HgZn5S5Te (P3m1)

The starting structure is that of ZnS (P6_3mc), with 1/6 of the S replaced by Te and 1/6 of the Zn replaced by Hg in one ordered arrangement.

PBE: plane-wave DFT (VASP), gave the structure
MACE-MPA-0: machine-learned potential, relaxed for itself

Computing times, on virtual CPUs of a shared server
Method | k-points | One run
PBE (VASP) | 7×7×1 | 2.3 min on 1 CPU
TPSS (VASP) | 7×7×1 | 18 min on 2 CPUs
MACE-MPA-0 | n/a | under 1 s on 1 CPU
One run is the wall time to compute the 12-atom cell from scratch, at fixed geometry with those k-points, plus any analysis of its bands, orbitals and charges, which differs between methods.

The formation energy's elemental references include the S8 molecule.

data_HgZn5S5Te
_symmetry_space_group_name_H-M 'P3m1'
_symmetry_Int_Tables_number 156
_cell_length_a 3.959
_cell_length_b 3.959
_cell_length_c 19.919
_cell_angle_alpha 90
_cell_angle_beta 90
_cell_angle_gamma 120
loop_
_atom_site_label
_atom_site_fract_x
_atom_site_fract_y
_atom_site_fract_z
S1 0.6667 0.3333 0.4598
S2 0.6667 0.3333 0.7714
S3 0.3333 0.6667 0.3043
S4 0 0 0.6158
S5 0 0 0.1491
Zn1 0.3333 0.6667 0.8079
Zn2 0.6667 0.3333 0.3415
Zn3 0.6667 0.3333 0.6526
Zn4 0.3333 0.6667 0.1859
Zn5 0 0 0.497
Te1 0.3333 0.6667 0.9423
Hg1 0 0 0.0224

Hg has 1 S at 2.52 and 3 Te at 2.79 Å.

Property | Method and value
Formation energy (eV/atom) | PBE gives −0.593, MACE-MPA-0 gives −0.626
Volume per atom (Å³) | PBE gives 22.53, MACE-MPA-0 gives 22.27
Bulk modulus (GPa) | MACE-MPA-0 gives 59

It has no band gap in PBE. The force field Stillinger-Weber disagrees on the bulk modulus, giving 85 GPa.

At 0 K, MACE-MPA-0 finds no imaginary vibration in a supercell of 48 atoms.